Nd2NiB10 (Pbam)

The starting structure is Materials Project mp-22471.

VASP relaxed the atoms and the lattice in PBE, with PBE PAW potentials (B, Ni_pv, Nd_3), a 520 eV cutoff, Gaussian smearing of 0.1 eV and 5×3×6 k-points along the computed cell's own vectors. The spins are collinear and spin–orbit coupling is left out, so no moment has an orbital part. An atom's moment is the part within a sphere round it, so the atoms' moments needn't add up to the cell's.

Computing times, on virtual CPUs of a shared server
Method | k-points | Work | Runs | Total CPU time
PBE (VASP) | 5×3×6 | 1 cell of 26 atoms, relaxed | 3 | 64 min
A total includes any relaxation, mostly from another method's geometry, and further runs for band edges, spin states, other properties or references, whose cells and meshes can differ.

The 4f electrons of Nd are frozen in the core, as in Nd³⁺, so no computed moment includes theirs. By Hund's rules the free ion has 3.27 μB, from spin and orbit together, and a crystal's field can lower that. The PBE formation energy is against the pure elements, each relaxed by the same method, and has no fitted corrections. In a test on known compounds, such values lay typically 0.05 eV per atom from measured enthalpies, and over 0.18 in one case of ten. It doesn't show whether the crystal is stable against other compounds.

The crystal is orthorhombic (Pbam). Its 26-atom cell in POSCAR format:
Nd2NiB10
1.0
5.6266 0 0
0 11.2285 0
0 0 4.1948
B Ni Nd
20 2 4
Direct
0.1258 0.5415 0
0.8742 0.4585 0
0.6258 0.9585 0
0.3742 0.0415 0
0.1571 0.6976 0
0.8429 0.3024 0
0.2014 0.1144 0.3003
0.7986 0.8856 0.3003
0.7014 0.3856 0.6997
0.2986 0.6144 0.6997
0.7986 0.8856 0.6997
0.2014 0.1144 0.6997
0.2986 0.6144 0.3003
0.7014 0.3856 0.3003
0.0333 0.1871 0
0.9667 0.8129 0
0.5333 0.3129 0
0.4667 0.6871 0
0.3429 0.1976 0
0.6571 0.8024 0
0.5 0.5 0
0 0 0
0.3112 0.8628 0.5
0.6888 0.1372 0.5
0.8112 0.6372 0.5
0.1888 0.3628 0.5

Spin moments in μB, without the 4f electrons of Nd, in the same order of atoms:
PBE: 0.00 0.00 0.00 0.00 0.00 0.00 0.00 0.00 0.00 0.00 0.00 0.00 0.00 0.00 0.00 0.00 0.00 0.00 0.00 0.00 0.00 0.00 0.00 0.00 0.00 0.00

Property | Method and value
Net spin moment of the 26-atom cell, without the 4f electrons of Nd | PBE gives 0.00 μB
Formation energy | PBE gives −0.530 eV/atom
Volume | PBE gives 10.19 Å³ per atom

In PBE the state given has no atom with a moment of 0.1 μB or more, and no gap or one of under 0.1 eV. Its spins started with sizes of 1.5 μB on Ni. The crystal was first relaxed from a start with parallel spins, and one other pattern of signs was then tried at that geometry. That ended with much the same moments as the first. An order that wasn't tried may lie lower. The relaxation kept the symmetry of the atoms and their starting spins. Any distortions of under 0.02 Å were then averaged out.

The measured lattice constant c is 4.177 Å (Lang et al., 2000; the middle of 3 reports), while PBE gives 4.195 Å. The measured lattice constant a is 5.614 Å (Lang et al., 2000; the middle of 3 reports), while PBE gives 5.627 Å. The measured lattice constant b is 11.192 Å (Lang et al., 2000; the middle of 3 reports), while PBE gives 11.229 Å.